Relaxed structures: Sn3Se4

Films of Sn3Se4 with (110) faces were cut to different thicknesses. Each has the bulk's composition, and bare surfaces. The in-plane lattice was held at the bulk's, and all atoms relaxed.

Sn3Se4 (C2/m), relaxed in r2SCAN+D3(BJ)-ATM:
{"group": "C2/m", "cell": {"a": 15.381, "b": 4.014, "c": 6.945, "beta": 115.96}, "sites": [["Se", "4i", 0.1242, 0, 0.4531], ["Se", "4i", 0.1261, 0.5, 0.9729], ["Sn", "2a", 0, 0, 0], ["Sn", "4i", 0.2352, 0.5, 0.722]]}

The (110) surface of Sn3Se4 (C2/m), 3.8 Å film, relaxed in r2SCAN:
7
Lattice="6.9984 0.0048 0 -3.4119 7.237 0 0 0 15.8471" pbc="T T F"
Sn 3.905 4.612 6.819
Se -1.266 6.729 7.206
Se 1.13 3.265 7.258
Sn 0.001 1.093 7.924
Se 4.854 2.699 8.641
Se 2.458 6.163 8.589
Sn -0.317 4.816 9.029

The (110) surface of Sn3Se4 (C2/m), 3.8 Å film, relaxed in PBEsol:
7
Lattice="6.9038 0 0 -3.3706 7.2354 0 0 0 15.8471" pbc="T T F"
Se 1.36 3.027 6.818
Se -1.382 6.439 6.915
Sn 3.536 4.687 7.378
Sn 0 1.093 7.924
Sn -0.002 4.734 8.469
Se 4.915 2.981 8.932
Se 2.173 6.394 9.029

The (110) surface of Sn3Se4 (C2/m), 3.8 Å film, relaxed in r2SCAN+D3(BJ)-ATM:
7
Lattice="6.9453 0.0124 0 -3.378 7.1939 0 0 0 15.8471" pbc="T T F"
Sn 3.89 4.57 6.799
Se -1.229 6.71 7.202
Se 1.108 3.272 7.253
Sn 0.002 1.087 7.924
Se 4.801 2.671 8.645
Se 2.463 6.109 8.594
Sn -0.319 4.811 9.048

The (110) surface of Sn3Se4 (C2/m), 7.6 Å film, relaxed in r2SCAN:
14
Lattice="6.9984 0.0048 0 -3.4119 7.237 0 0 0 19.6705" pbc="T T F"
Se -2.346 5.898 6.679
Sn -0.079 4.471 6.978
Se 3.032 2.468 7.688
Sn 0.67 1.226 7.828
Se 1.273 6.378 8.364
Sn 3.402 4.785 8.846
Se -0.994 3.615 9.468
Se -2.416 6.901 10.202
Sn 0.186 5.736 10.824
Se 2.316 4.143 11.306
Sn -0.668 2.053 11.843
Se 3.969 0.816 11.982
Sn 3.668 6.051 12.693
Se -1.063 4.618 12.991

The (110) surface of Sn3Se4 (C2/m), 7.6 Å film, relaxed in PBEsol:
14
Lattice="6.9038 0 0 -3.3706 7.2354 0 0 0 19.6705" pbc="T T F"
Se -2.301 5.83 6.79
Sn 0.179 4.299 6.977
Se 2.574 2.647 7.59
Sn 0.366 0.997 7.892
Se 1.255 6.401 8.373
Sn 3.389 4.768 8.907
Se -0.99 3.543 9.399
Se -2.38 6.971 10.271
Sn 0.145 5.745 10.764
Se 2.278 4.112 11.297
Sn -0.366 2.281 11.778
Se 4.33 0.631 12.081
Sn 3.354 6.215 12.693
Se -1.069 4.684 12.881

The (110) surface of Sn3Se4 (C2/m), 7.6 Å film, relaxed in r2SCAN+D3(BJ)-ATM:
14
Lattice="6.9453 0.0124 0 -3.378 7.1939 0 0 0 19.6705" pbc="T T F"
Se -2.339 5.847 6.669
Sn -0.058 4.461 6.965
Se 3.033 2.414 7.711
Sn 0.656 1.204 7.821
Se 1.281 6.363 8.369
Sn 3.389 4.737 8.857
Se -0.975 3.595 9.464
Se -2.397 6.861 10.206
Sn 0.184 5.731 10.814
Se 2.292 4.106 11.301
Sn -0.651 2.058 11.849
Se 3.918 0.86 11.96
Sn 3.631 6.007 12.705
Se -1.034 4.609 13.001

The (110) surface of Sn3Se4 (C2/m), 11.5 Å film, relaxed in r2SCAN:
21
Lattice="6.9984 0.0048 0 -3.4119 7.237 0 0 0 23.4938" pbc="T T F"
Se -2.326 6.531 6.671
Sn 0.085 4.711 6.875
Se 2.643 3.03 6.955
Sn 1.139 1.368 8.172
Se 1.327 6.551 8.386
Sn 3.555 4.934 8.755
Se -0.812 2.992 8.949
Se 1.334 0.198 10.473
Sn 0.274 5.705 10.691
Se 2.245 3.84 11.307
Sn 0.002 2.186 11.747
Se 4.756 0.537 12.186
Sn 3.315 5.91 12.803
Se -1.331 4.175 13.021
Se 0.815 1.381 14.545
Sn 0.034 6.681 14.738
Se 2.262 5.064 15.108
Sn -1.136 3.005 15.322
Se 4.358 1.348 16.539
Sn 3.505 6.904 16.619
Se -1.083 5.079 16.823

The (110) surface of Sn3Se4 (C2/m), 11.5 Å film, relaxed in PBEsol:
21
Lattice="6.9038 0 0 -3.3706 7.2354 0 0 0 23.4938" pbc="T T F"
Se -2.265 6.516 6.708
Se 2.582 3.065 7.027
Sn 0.104 4.743 6.967
Sn 1.055 1.371 8.207
Se 1.347 6.603 8.458
Sn 3.546 4.945 8.825
Se -0.861 3.091 9.045
Se 1.293 0.117 10.495
Sn 0.25 5.658 10.703
Se 2.266 3.856 11.282
Sn 0 2.185 11.747
Se 4.638 0.515 12.212
Sn 3.284 5.948 12.791
Se -1.293 4.254 12.999
Se 0.861 1.28 14.448
Sn -0.013 6.661 14.669
Se 2.186 5.003 15.036
Sn -1.055 3 15.287
Se 4.322 1.306 16.467
Sn 3.429 6.863 16.527
Se -1.106 5.09 16.786

The (110) surface of Sn3Se4 (C2/m), 11.5 Å film, relaxed in r2SCAN+D3(BJ)-ATM:
21
Lattice="6.9453 0.0124 0 -3.378 7.1939 0 0 0 23.4938" pbc="T T F"
Se -2.294 6.472 6.687
Sn 0.084 4.723 6.872
Se 2.707 2.973 6.993
Sn 1.164 1.355 8.195
Se 1.346 6.528 8.402
Sn 3.553 4.879 8.795
Se -0.788 2.985 8.965
Se 1.316 0.172 10.495
Sn 0.28 5.659 10.687
Se 2.259 3.807 11.317
Sn 0.004 2.175 11.747
Se 4.694 0.555 12.176
Sn 3.295 5.896 12.807
Se -1.308 4.177 12.998
Se 0.796 1.364 14.529
Sn 0.022 6.677 14.699
Se 2.229 5.027 15.092
Sn -1.156 2.994 15.299
Se 4.246 1.389 16.501
Sn 3.491 6.832 16.622
Se -1.076 5.071 16.807
